BaSrBiBr (R-3m)

BaSrBiBr was derived from BaCaBiBr (R-3m) by replacing Ca by Sr.

Method
r2SCAN: meta-GGA DFT (our DFT code), gave the structure
PBEsol: plane-wave DFT (our DFT code), relaxed for itself
AM05+SOC: plane-wave DFT (VASP), at the r2SCAN geometry

Computing times, on virtual CPUs of a shared AMD EPYC server
Method | k-points | One run
r2SCAN (our DFT code) | 5×5×5 | 66 s on 1 CPU
PBEsol (our DFT code) | 5×5×5 | 33 s on 1 CPU
AM05+SOC (VASP) | 5×5×5 | not given
r2SCAN+D4 (our DFT code) | 5×5×5 | 38 s on 1 CPU
DD-r2SCANH (VASP) | 3×3×3 | not given
HSE06 (our DFT code) | 3×3×3 | 43 s on 2 CPUs
One run is the wall time to compute the 8-atom cell from scratch, at fixed geometry with those k-points, plus any analysis of its bands, orbitals and charges, which differs between methods. One run of DD-r2SCANH (VASP) leaves out the run for its permittivity.

The formation energy's elemental references include the Br2 molecule.

Structure
The crystal is trigonal (R-3m). Its primitive cell in POSCAR format:
BaSrBiBr
1.0
2.7457 4.7556 0
-2.7457 4.7556 0
0 -3.1704 13.0098
Sr Br Ba Bi
2 2 2 2
Direct
0.301 0.301 0.9029
0.699 0.699 0.0971
0.1964 0.1964 0.5893
0.8036 0.8036 0.4108
0.1105 0.1105 0.3315
0.8895 0.8895 0.6685
0.3908 0.3908 0.1723
0.6092 0.6092 0.8277

Properties
Band gap (eV): r2SCAN gives 2.11, PBEsol gives 1.65, AM05+SOC gives 1.28
Formation energy (eV/atom): r2SCAN gives −1.714, PBEsol gives −1.480
Volume per atom (Å³): r2SCAN gives 42.47, PBEsol gives 40.59
Mean static permittivity: r2SCAN gives 10.8, PBEsol gives 11.6
Bulk modulus (GPa): PBEsol gives 26
Harmonic-mean electron mass (m_e): r2SCAN gives 0.227, PBEsol gives 0.205

In r2SCAN the gap is indirect; the valence edge is mainly Bi p; the conduction edge is mainly Ba s and Sr s. The hybrid DD-r2SCANH in the program VASP disagrees on the band gap, giving 2.86 eV. OFR2 in the program VASP has no result, as it failed a test of convergence.

Stability
At 0 K, r2SCAN finds no imaginary vibration at the zone centre.